Relaxed structures: ZrSiC2

In ZrSiC2, every Zr atom was replaced by Ti, Nb or Hf. Each began in the structure of ZrSiC2, and the atoms and the lattice relaxed within its symmetry.

ZrSiC2 (Cm), relaxed in LDA (GPAW):
{"group": "Cm", "cell": {"a": 27.289, "b": 3.257, "c": 5.471, "beta": 94.46}, "sites": [["C", "2a", 0.0164, 0, 0.985], ["C", "2a", 0.1006, 0.5, 0.7561], ["C", "2a", 0.1098, 0, 0.2382], ["C", "2a", 0.1938, 0, 0.9368], ["C", "2a", 0.1965, 0.5, 0.459], ["C", "2a", 0.2796, 0.5, 0.1181], ["C", "2a", 0.3132, 0, 0.7097], ["C", "2a", 0.3873, 0, 0.1887], ["C", "2a", 0.4234, 0.5, 0.7908], ["C", "2a", 0.4888, 0, 0.4812], ["Si", "2a", 0.0828, 0, 0.9155], ["Si", "2a", 0.1703, 0.5, 0.7692], ["Si", "2a", 0.177, 0, 0.2795], ["Si", "2a", 0.2628, 0, 0.9728], ["Si", "2a", 0.4858, 0.5, 0.6586], ["Zr", "2a", 0.0691, 0.5, 0.3643], ["Zr", "2a", 0.2782, 0.5, 0.4969], ["Zr", "2a", 0.3551, 0.5, 0.998], ["Zr", "2a", 0.3967, 0, 0.5609], ["Zr", "2a", 0.4628, 0, 0.0707]]}

NbSiC2 (Cm), relaxed in LDA (GPAW):
{"group": "Cm", "cell": {"a": 26.877, "b": 3.125, "c": 5.319, "beta": 95.11}, "sites": [["C", "2a", 0.0126, 0.5, 0.5119], ["C", "2a", 0.0743, 0, 0.1841], ["C", "2a", 0.1197, 0.5, 0.8031], ["C", "2a", 0.1869, 0.5, 0.2958], ["C", "2a", 0.2173, 0, 0.8788], ["C", "2a", 0.2994, 0, 0.5384], ["C", "2a", 0.307, 0.5, 0.0594], ["C", "2a", 0.3911, 0.5, 0.7527], ["C", "2a", 0.4011, 0, 0.2728], ["C", "2a", 0.4815, 0.5, 0.9765], ["Nb", "2a", 0.0445, 0.5, 0.9164], ["Nb", "2a", 0.0944, 0.5, 0.4508], ["Nb", "2a", 0.1442, 0, 0.0355], ["Nb", "2a", 0.2196, 0, 0.5076], ["Nb", "2a", 0.4402, 0, 0.6739], ["Si", "2a", 0.0107, 0, 0.3169], ["Si", "2a", 0.2372, 0.5, 0.0289], ["Si", "2a", 0.3221, 0.5, 0.7154], ["Si", "2a", 0.33, 0, 0.2356], ["Si", "2a", 0.4162, 0.5, 0.0957]]}

HfSiC2 (Cm), relaxed in LDA (GPAW):
{"group": "Cm", "cell": {"a": 26.995, "b": 3.254, "c": 5.511, "beta": 93.32}, "sites": [["C", "2a", 0.013, 0, 0.948], ["C", "2a", 0.1018, 0.5, 0.78], ["C", "2a", 0.1075, 0, 0.2511], ["C", "2a", 0.1948, 0, 0.9496], ["C", "2a", 0.1961, 0.5, 0.4688], ["C", "2a", 0.2814, 0.5, 0.1262], ["C", "2a", 0.313, 0, 0.7057], ["C", "2a", 0.3876, 0, 0.1787], ["C", "2a", 0.4222, 0.5, 0.7681], ["C", "2a", 0.4897, 0, 0.4518], ["Hf", "2a", 0.0723, 0.5, 0.4087], ["Hf", "2a", 0.278, 0.5, 0.5], ["Hf", "2a", 0.3564, 0.5, 0.9914], ["Hf", "2a", 0.395, 0, 0.5484], ["Hf", "2a", 0.4638, 0, 0.0526], ["Si", "2a", 0.0811, 0, 0.9328], ["Si", "2a", 0.1715, 0.5, 0.7851], ["Si", "2a", 0.176, 0, 0.2902], ["Si", "2a", 0.2642, 0, 0.9823], ["Si", "2a", 0.4846, 0.5, 0.6306]]}

TiSiC2 (Cm), held on the lattice of ZrSiC2, relaxed in LDA (GPAW):
{"group": "Cm", "cell": {"a": 27.288, "b": 3.258, "c": 5.47, "beta": 94.48}, "sites": [["C", "2a", 0.001, 0.5, 0.5485], ["C", "2a", 0.0941, 0, 0.3902], ["C", "2a", 0.1036, 0.5, 0.9022], ["C", "2a", 0.1943, 0.5, 0.2929], ["C", "2a", 0.2022, 0, 0.8191], ["C", "2a", 0.2999, 0.5, 0.007], ["C", "2a", 0.3039, 0, 0.5038], ["C", "2a", 0.3957, 0.5, 0.714], ["C", "2a", 0.3969, 0, 0.1859], ["C", "2a", 0.4943, 0.5, 0.0614], ["Si", "2a", 0.0233, 0, 0.3926], ["Si", "2a", 0.2275, 0.5, 0.9782], ["Si", "2a", 0.3252, 0.5, 0.6798], ["Si", "2a", 0.3257, 0, 0.177], ["Si", "2a", 0.4233, 0.5, 0.0435], ["Ti", "2a", 0.0275, 0.5, 0.9058], ["Ti", "2a", 0.127, 0.5, 0.5523], ["Ti", "2a", 0.1356, 0, 0.0697], ["Ti", "2a", 0.2259, 0, 0.4783], ["Ti", "2a", 0.4231, 0, 0.5478]]}
